Relaxed structures: Mg2HgZnS4

Films of Mg2HgZnS4 with (11-20) faces were cut to different thicknesses. Each has the bulk's composition, and bare surfaces. Indices refer to the conventional cell of the ordered crystal (P3m1). The in-plane lattice was held at the bulk's, and all atoms relaxed.

The (11-20) surface of Mg2HgZnS4 (P3m1), 4.0 Å film, relaxed in HSE06:
16
Lattice="13.1003 0 0 0 6.943 0 0 0 14.9899" pbc="T T F"
S 8.218 1.194 6.321
S 2.349 1.428 6.322
S 12.276 3.721 6.578
S 5.279 4.776 6.587
Zn 0.352 1.779 7.16
Hg 10.212 0.656 7.363
Mg 6.805 2.993 7.488
Mg 3.635 3.124 7.512
Mg 6.805 6.465 7.502
Mg 3.635 6.596 7.478
Hg 10.212 4.127 7.627
Zn 0.352 5.25 7.83
S 12.276 0.249 8.412
S 5.279 1.305 8.403
S 8.218 4.666 8.669
S 2.349 4.9 8.668

The (11-20) surface of Mg2HgZnS4 (P3m1), 4.0 Å film, relaxed in PBEsol:
16
Lattice="13.0418 0 0 0 6.892 0 0 0 14.9899" pbc="T T F"
S 8.202 1.216 6.314
S 2.317 1.428 6.306
S 12.233 3.651 6.573
S 5.249 4.76 6.585
Zn 0.34 1.725 7.172
Hg 10.175 0.643 7.375
Mg 6.786 2.995 7.493
Mg 3.604 3.11 7.517
Mg 6.786 6.441 7.497
Mg 3.604 6.556 7.472
Hg 10.175 4.089 7.615
Zn 0.34 5.171 7.817
S 12.233 0.205 8.417
S 5.249 1.314 8.405
S 8.202 4.662 8.676
S 2.317 4.874 8.684

The (11-20) surface of Mg2HgZnS4 (P3m1), 4.0 Å film, relaxed in r2SCAN:
16
Lattice="13.1215 0 0 0 6.9201 0 0 0 14.9899" pbc="T T F"
S 8.241 1.207 6.323
S 2.335 1.425 6.324
S 12.309 3.686 6.579
S 5.282 4.77 6.593
Zn 0.349 1.753 7.168
Hg 10.238 0.654 7.368
Mg 6.82 2.996 7.491
Mg 3.633 3.116 7.513
Mg 6.82 6.456 7.499
Mg 3.633 6.576 7.476
Hg 10.238 4.114 7.622
Zn 0.349 5.213 7.822
S 12.309 0.226 8.411
S 5.282 1.31 8.397
S 8.241 4.667 8.667
S 2.335 4.885 8.666

The (11-20) surface of Mg2HgZnS4 (P3m1), 6.0 Å film, relaxed in HSE06:
24
Lattice="13.1003 0 0 0 6.943 0 0 0 16.9798" pbc="T T F"
S 8.927 0.973 6.211
S 2.406 1.296 6.418
S 5.607 5.688 6.421
S 12.42 3.592 6.506
Mg 6.606 0.861 6.733
Hg 10.055 3.056 6.768
Mg 3.312 6.082 6.788
Zn 0.228 1.538 6.951
Hg 9.616 0.03 8.49
S 12.315 0.089 8.49
S 5.668 2.245 8.49
Mg 3.197 2.342 8.49
S 8.84 4.544 8.49
Mg 6.363 4.615 8.49
S 2.333 4.672 8.49
Zn 13.025 4.72 8.49
Zn 0.228 1.538 10.029
Mg 6.606 0.861 10.247
Hg 10.055 3.056 10.212
Mg 3.312 6.082 10.192
S 12.42 3.592 10.474
S 2.406 1.296 10.562
S 5.607 5.688 10.559
S 8.927 0.973 10.769

The (11-20) surface of Mg2HgZnS4 (P3m1), 6.0 Å film, relaxed in PBEsol:
24
Lattice="13.0418 0 0 0 6.892 0 0 0 16.9798" pbc="T T F"
S 8.923 0.944 6.197
S 2.372 1.316 6.405
S 5.581 5.626 6.4
S 12.372 3.564 6.527
Mg 6.6 0.841 6.743
Hg 10.018 3.022 6.822
Mg 3.291 6.056 6.793
Zn 0.228 1.534 7.008
Hg 9.567 0.06 8.49
S 12.252 0.069 8.49
S 5.637 2.218 8.49
Mg 3.164 2.328 8.49
S 8.793 4.526 8.49
S 2.3 4.649 8.49
Mg 6.313 4.587 8.49
Zn 12.966 4.676 8.49
Zn 0.228 1.534 9.972
Mg 6.6 0.841 10.237
Hg 10.018 3.022 10.158
Mg 3.291 6.056 10.187
S 12.372 3.564 10.453
S 2.372 1.316 10.575
S 5.581 5.626 10.58
S 8.923 0.944 10.782

The (11-20) surface of Mg2HgZnS4 (P3m1), 6.0 Å film, relaxed in r2SCAN:
24
Lattice="13.1215 0 0 0 6.9201 0 0 0 16.9798" pbc="T T F"
S 8.941 0.959 6.19
S 2.395 1.299 6.419
S 5.608 5.663 6.419
S 12.46 3.589 6.519
Mg 6.616 0.858 6.725
Hg 10.099 3.024 6.78
Mg 3.31 6.06 6.78
Zn 0.239 1.546 6.985
Hg 9.604 0.043 8.49
S 12.335 0.093 8.49
S 5.672 2.231 8.49
Mg 3.199 2.34 8.49
S 8.845 4.521 8.49
Mg 6.371 4.596 8.49
S 2.325 4.664 8.49
Zn 13.052 4.718 8.49
Zn 0.239 1.546 9.995
Hg 10.099 3.024 10.199
Mg 3.31 6.06 10.2
Mg 6.616 0.858 10.254
S 12.46 3.589 10.461
S 2.395 1.299 10.56
S 5.608 5.663 10.561
S 8.941 0.959 10.79

The (11-20) surface of Mg2HgZnS4 (P3m1), 8.0 Å film, relaxed in HSE06:
32
Lattice="13.1003 0 0 0 6.943 0 0 0 18.9697" pbc="T T F"
S 8.921 1.092 6.071
S 2.393 1.267 6.367
S 5.622 5.733 6.402
S 12.413 3.501 6.57
Mg 6.662 0.872 6.812
Mg 3.35 6.117 6.911
Zn 0.254 1.475 7.036
Hg 10.018 3.104 6.95
Hg 9.789 6.89 8.118
Mg 3.205 2.369 8.356
Mg 6.409 4.608 8.376
S 12.349 0.005 8.51
S 5.659 2.273 8.499
Zn 13.079 4.656 8.465
S 8.862 4.591 8.596
S 2.369 4.676 8.576
S 8.862 1.12 10.374
S 2.369 1.204 10.394
Zn 13.079 1.184 10.505
S 12.349 3.476 10.46
S 5.659 5.745 10.47
Mg 6.409 1.136 10.594
Mg 3.205 5.841 10.614
Hg 9.789 3.419 10.851
Zn 0.254 4.947 11.933
Hg 10.018 6.576 12.02
Mg 3.35 2.646 12.058
Mg 6.662 4.343 12.158
S 12.413 0.029 12.4
S 5.622 2.261 12.568
S 2.393 4.738 12.603
S 8.921 4.564 12.899

The (11-20) surface of Mg2HgZnS4 (P3m1), 8.0 Å film, relaxed in PBEsol:
32
Lattice="13.0418 0 0 0 6.892 0 0 0 18.9697" pbc="T T F"
S 8.914 1.074 6.061
S 2.357 1.281 6.349
S 5.596 5.673 6.384
S 12.363 3.468 6.618
Mg 6.664 0.845 6.838
Mg 3.334 6.096 6.937
Hg 9.98 3.059 7.018
Zn 0.26 1.466 7.094
Hg 9.751 6.865 8.138
Mg 3.173 2.364 8.344
Mg 6.37 4.572 8.372
S 5.624 2.246 8.505
Zn 13.016 4.612 8.496
S 12.296 6.881 8.519
S 8.822 4.571 8.619
S 2.334 4.657 8.594
S 8.822 1.125 10.351
S 2.334 1.211 10.375
Zn 13.016 1.166 10.474
S 12.296 3.435 10.451
S 5.624 5.692 10.464
Mg 6.37 1.126 10.597
Mg 3.173 5.81 10.626
Hg 9.751 3.419 10.832
Zn 0.26 4.912 11.875
Mg 3.334 2.65 12.032
Hg 9.98 6.505 11.952
Mg 6.664 4.291 12.131
S 12.363 0.022 12.352
S 5.596 2.227 12.586
S 2.357 4.727 12.621
S 8.914 4.52 12.909

The (11-20) surface of Mg2HgZnS4 (P3m1), 8.0 Å film, relaxed in r2SCAN:
32
Lattice="13.1215 0 0 0 6.9201 0 0 0 18.9697" pbc="T T F"
S 8.936 1.105 6.039
S 2.38 1.265 6.37
S 5.628 5.71 6.403
S 12.44 3.482 6.6
Mg 6.682 0.869 6.806
Mg 3.349 6.091 6.9
Hg 10.037 3.094 7.005
Zn 0.262 1.472 7.067
Hg 9.821 6.866 8.075
Mg 3.205 2.361 8.357
Mg 6.416 4.593 8.38
S 5.661 2.262 8.493
Zn 13.107 4.635 8.48
S 12.38 6.915 8.511
S 8.866 4.591 8.631
S 2.362 4.663 8.576
S 8.866 1.131 10.339
S 2.362 1.203 10.394
Zn 13.107 1.175 10.489
S 12.38 3.455 10.458
S 5.661 5.722 10.476
Mg 6.416 1.133 10.589
Mg 3.205 5.821 10.613
Hg 9.821 3.406 10.895
Zn 0.262 4.932 11.902
Hg 10.037 6.554 11.965
Mg 3.349 2.631 12.07
Mg 6.682 4.329 12.163
S 12.44 0.022 12.369
S 5.628 2.25 12.567
S 2.38 4.725 12.6
S 8.936 4.565 12.931

The (11-20) surface of Mg2HgZnS4 (P3m1), 9.9 Å film, relaxed in HSE06:
40
Lattice="13.1003 0 0 0 6.943 0 0 0 20.9596" pbc="T T F"
S 8.936 1.01 6.092
S 2.414 1.276 6.409
S 5.631 5.722 6.389
S 12.473 3.535 6.577
Mg 6.654 0.872 6.767
Hg 10.108 3.022 6.769
Mg 3.355 6.101 6.85
Zn 0.275 1.492 7.065
Hg 9.757 0.015 8.281
Mg 3.21 2.348 8.432
Mg 6.4 4.619 8.397
S 8.862 4.582 8.37
S 12.356 0.025 8.541
S 5.669 2.277 8.463
S 2.37 4.661 8.502
Zn 13.086 4.673 8.522
Mg 6.463 1.127 10.48
S 8.913 1.096 10.48
S 2.377 1.217 10.48
Zn 13.084 1.208 10.48
Hg 9.777 3.517 10.48
S 12.368 3.51 10.48
Mg 3.188 5.832 10.48
S 5.65 5.751 10.48
S 12.356 0.025 12.419
Zn 13.086 4.673 12.438
Mg 3.21 2.348 12.528
S 5.669 2.277 12.497
S 2.37 4.661 12.458
Mg 6.4 4.619 12.563
S 8.862 4.582 12.59
Hg 9.757 0.015 12.679
Zn 0.275 1.492 13.894
Mg 3.355 6.101 14.109
Mg 6.654 0.872 14.192
Hg 10.108 3.022 14.191
S 12.473 3.535 14.383
S 2.414 1.276 14.55
S 5.631 5.722 14.571
S 8.936 1.01 14.867

The (11-20) surface of Mg2HgZnS4 (P3m1), 9.9 Å film, relaxed in PBEsol:
40
Lattice="13.0418 0 0 0 6.892 0 0 0 20.9596" pbc="T T F"
S 8.933 0.978 6.089
S 2.376 1.292 6.403
S 5.609 5.658 6.372
S 12.426 3.503 6.633
Mg 6.654 0.845 6.79
Hg 10.072 2.974 6.848
Mg 3.341 6.077 6.867
Zn 0.28 1.482 7.142
Hg 9.721 0.03 8.295
Mg 3.178 2.339 8.434
Mg 6.362 4.586 8.401
S 8.823 4.556 8.383
S 5.635 2.25 8.465
S 2.336 4.641 8.509
S 12.301 0.014 8.573
Zn 13.024 4.637 8.552
Mg 6.439 1.122 10.48
S 8.889 1.092 10.48
S 2.336 1.227 10.48
Zn 13.015 1.205 10.48
Hg 9.747 3.504 10.48
S 12.314 3.483 10.48
S 5.616 5.706 10.48
Mg 3.158 5.805 10.48
S 12.301 0.014 12.387
Zn 13.024 4.637 12.407
S 5.635 2.25 12.495
Mg 3.178 2.339 12.526
S 2.336 4.641 12.45
Mg 6.362 4.586 12.559
S 8.823 4.556 12.576
Hg 9.721 0.03 12.665
Zn 0.28 1.482 13.818
Hg 10.072 2.974 14.111
Mg 3.341 6.077 14.093
Mg 6.654 0.845 14.169
S 12.426 3.503 14.327
S 2.376 1.292 14.556
S 5.609 5.658 14.587
S 8.933 0.978 14.871

The (11-20) surface of Mg2HgZnS4 (P3m1), 9.9 Å film, relaxed in r2SCAN:
40
Lattice="13.1215 0 0 0 6.9201 0 0 0 20.9596" pbc="T T F"
S 8.943 0.991 6.069
S 2.401 1.277 6.414
S 5.63 5.696 6.388
S 12.515 3.532 6.608
Mg 6.66 0.868 6.762
Hg 10.162 2.967 6.776
Mg 3.35 6.077 6.841
Zn 0.287 1.497 7.107
Hg 9.766 0.018 8.282
Mg 3.21 2.346 8.435
Mg 6.411 4.601 8.397
S 8.87 4.556 8.353
S 5.67 2.264 8.464
S 2.363 4.653 8.506
Zn 13.113 4.67 8.543
S 12.382 0.031 8.554
Mg 6.476 1.121 10.48
S 8.926 1.099 10.48
S 2.367 1.222 10.48
Zn 13.107 1.212 10.48
Hg 9.803 3.541 10.48
S 12.4 3.505 10.48
S 5.656 5.726 10.48
Mg 3.193 5.821 10.48
S 12.382 0.031 12.405
Zn 13.113 4.67 12.416
Mg 3.21 2.346 12.525
S 5.67 2.264 12.496
S 2.363 4.653 12.453
Mg 6.411 4.601 12.562
S 8.87 4.556 12.606
Hg 9.766 0.018 12.677
Zn 0.287 1.497 13.853
Mg 3.35 6.077 14.118
Mg 6.66 0.868 14.198
Hg 10.162 2.967 14.184
S 12.515 3.532 14.352
S 2.401 1.277 14.546
S 5.63 5.696 14.572
S 8.943 0.991 14.89
